Relaxed structures: CdAl2S4

The amount of Si in CdAl2S4 was varied, by putting it in place of one Al atom (site 1 of 2) in cells of 35 and 14 atoms. In each cell the atoms and the lattice relaxed.

Si substituting for Al (site 1 of 2) in CdAl2S4 (I-4), 10% Si, relaxed in PBEsol (VASP):
{"group": "I-4", "cell": {"a": 12.627, "c": 9.838}, "sites": [["Al", "2d", 0, 0.5, 0.75], ["Al", "8g", 0.0954, 0.2021, 0.2474], ["Al", "8g", 0.0989, 0.7014, 0.5009], ["Cd", "2c", 0, 0.5, 0.25], ["Cd", "8g", 0.1032, 0.2015, 0.7503], ["S", "8g", 0.0388, 0.8444, 0.386], ["S", "8g", 0.043, 0.3612, 0.6144], ["S", "8g", 0.0568, 0.339, 0.1089], ["S", "8g", 0.0588, 0.8644, 0.8919], ["S", "8g", 0.235, 0.2398, 0.3833], ["Si", "2a", 0, 0, 0]]}

Si substituting for Al (site 1 of 2) in CdAl2S4 (I-4), 25% Si, relaxed in PBEsol (VASP):
14
Lattice="-3.0695 3.0413 4.5518 3.0695 -3.0413 4.5518 5.6775 5.6214 0" pbc="T T T"
S 1.317 1.682 1.348
S 4.207 4.019 1.274
Si -0.115 2.926 2.355
S 4.549 1.119 3.235
S 7.036 4.272 3.235
S -1.246 1.479 3.45
S 1.015 4.373 3.45
Cd 2.942 2.787 4.344
Al 5.822 -0.176 4.548
Al 0.086 -0.055 4.548
S 4.31 4.413 5.826
S 1.522 1.129 5.9
Al 2.723 5.737 6.766
Cd 5.574 5.645 8.896
